Computed properties of BiSb3S2Se2Te2 (Pm)

BiSb3S2Se2Te2 was derived from Sb2SSeTe (P21/m; itself made from Sb2Te3 by substitution) by replacing 25% of the Sb by Bi in an ordered pattern.

We optimised the atoms and lattice with plane-wave HSE06+D3 in VASP, keeping the symmetry. We then ran r2SCAN-L (VASP) on the result. For comparison we relaxed it with r2SCAN+D3(BJ) (VASP).

Computing times, on virtual CPUs of a shared Intel Xeon server
Method | k-points | One run
HSE06+D3 (VASP) | 2×4×2 | 8 min on 16 CPUs
r2SCAN+D3(BJ) (VASP) | 5×8×4 | 4.7 min on 4 CPUs
r2SCAN-L (VASP) | 5×8×4 | 6.6 min on 2 CPUs
G0W0@r2SCAN (VASP) | 2×4×2 | 20 min on 16 CPUs
evGW0@r2SCAN (VASP) | 2×3×2 | 16 min on 16 CPUs
One run is the wall time to compute the 10-atom cell from scratch, at fixed geometry with those k-points, plus any analysis of its bands, orbitals and charges, which differs between methods. Semilocal runs correct the energies, forces and stresses of HSE06+D3 (VASP) for a coarse k-mesh, and a single run's time leaves them out.

Spin-orbit coupling is left out of the properties listed below, though the crystal holds Bi, Sb and Te. The formation energy's elemental references include the S8 molecule. HSE06+D3 (VASP): In tests on layered crystals, this functional mostly had a layer's own lattice within 1%, but put the layers 2 to 3% too far apart. r2SCAN-L is an orbital-free form of r2SCAN, which takes the density's Laplacian in place of the kinetic energy density. r2SCAN-L typically makes a semiconductor's gap 0.8 eV too narrow. The HSE06+D3 k-mesh is coarse, which can put its gap about 0.05 eV off.

Monoclinic, Pm (No. 6), with a = 7.054 Å, b = 4.069 Å, c = 10.441 Å, β = 105.2°
S 1b (0.953, 1/2, 0.6827), 1a (0.033, 0, 0.3167)
Se 1b (0.754, 1/2, 0.9972), 1a (0.246, 0, 0.0086)
Bi 1b (0.338, 1/2, 0.8132)
Sb 1b (0.146, 1/2, 0.1824), 1a (0.853, 0, 0.8167), 1a (0.669, 0, 0.1885)
Te 1b (0.562, 1/2, 0.3601), 1a (0.446, 0, 0.6339)

Band gap (eV): HSE06+D3 gives 0.54, r2SCAN+D3(BJ) gives 0.36, r2SCAN-L gives 0.37
Formation energy (eV/atom): r2SCAN+D3(BJ) gives −0.261
Volume per atom (Å³): HSE06+D3 gives 28.92, r2SCAN+D3(BJ) gives 29.08
Harmonic-mean electron mass (m_e): r2SCAN+D3(BJ) gives 0.168

In HSE06+D3 the gap is indirect. The self-consistent evGW0@r2SCAN in the program VASP gives a band gap of 0.46 eV. Rev-vdW-DF2 in the program VASP disagrees on the band gap, giving 0.03 eV.